Magnetic moments of Eu3Ga3Sn4 (I-43d)

The starting structure is that of Y3Au3Sb4 (I-43d), with Y replaced by Eu, Sb replaced by Sn, and Au replaced by Ga.

Method
VASP relaxed the atoms and the lattice in PBE+U, with PBE PAW potentials (Ga_d, Sn_d, Eu), a 520 eV cutoff, Gaussian smearing of 0.1 eV, U = 6 eV on Eu f and 4×4×4 k-points along the computed cell's own vectors. The spins are collinear and spin–orbit coupling is left out, so no moment has an orbital part. An atom's moment is the part within a sphere round it, so the atoms' moments needn't add up to the cell's. In a test, a search of spin orders like the one below ended with antiparallel spins for three in four known antiferromagnets, and with parallel ones for seven in eight ferromagnets.

Computing times, on virtual CPUs of a shared Intel Xeon server
Method | k-points | Work | Runs | Total CPU time
PBE+U (VASP) | 4×4×4 | 1 cell of 20 atoms, relaxed | 6 | 49 h
A total includes any relaxation, mostly from another method's geometry, and further runs for band edges, spin states, other properties or references, whose cells and meshes can differ.

The PBE+U formation energy is against the pure elements, each relaxed by the same method, and has no fitted corrections. In a test on known compounds, such values lay typically 0.05 eV per atom from measured enthalpies, and over 0.18 in one case of ten. It doesn't show whether the crystal is stable against other compounds.

Structure
The crystal is cubic (I-43d). Its 20-atom cell in fractional coordinates:
a, b, c = 8.913, 8.913, 8.913 Å; α, β, γ = 109.47°, 109.47°, 109.47°
Ga 0.375 0.25 0.625
Ga 0.875 0.125 0.75
Ga 0.25 0.625 0.375
Ga 0.75 0.875 0.125
Ga 0.125 0.75 0.875
Ga 0.625 0.375 0.25
Sn 0.1639 0.5 0
Sn 0.3361 0.3361 0.3361
Sn 0 0.1639 0.5
Sn 0.8361 0.8361 0.8361
Sn 0.5 0 0.6639
Sn 0 0.6639 0.5
Sn 0.5 0 0.1639
Sn 0.6639 0.5 0
Eu 0.625 0.75 0.375
Eu 0.75 0.375 0.625
Eu 0.25 0.125 0.875
Eu 0.375 0.625 0.75
Eu 0.125 0.875 0.25
Eu 0.875 0.25 0.125

Spin moments in μB, in the same order of atoms:
PBE+U: 0.00 0.00 0.00 0.00 0.00 0.00 0.00 0.00 0.00 0.00 0.00 0.00 0.00 0.00 6.73 6.74 6.74 −6.74 −6.74 −6.73

Results
Net spin moment of the 20-atom cell: PBE+U gives 0.00 μB
Formation energy: PBE+U gives −0.471 eV/atom
Volume: PBE+U gives 27.26 Å³ per atom

In PBE+U the state given has antiparallel spins that cancel, and no gap or one of under 0.1 eV. Its spins started with sizes of 7 μB on Eu. The crystal was first relaxed from a start with parallel spins, and two other patterns of signs were then tried at that geometry. The lower lay 5 meV per atom of Eu below the first state, so it was relaxed in its turn and is the one given. The first had parallel spins, with a net moment of 42.34 μB for this cell. So small a difference leaves the true order open. The relaxation kept the symmetry of the atoms and their starting spins. Any distortions of under 0.02 Å were then averaged out.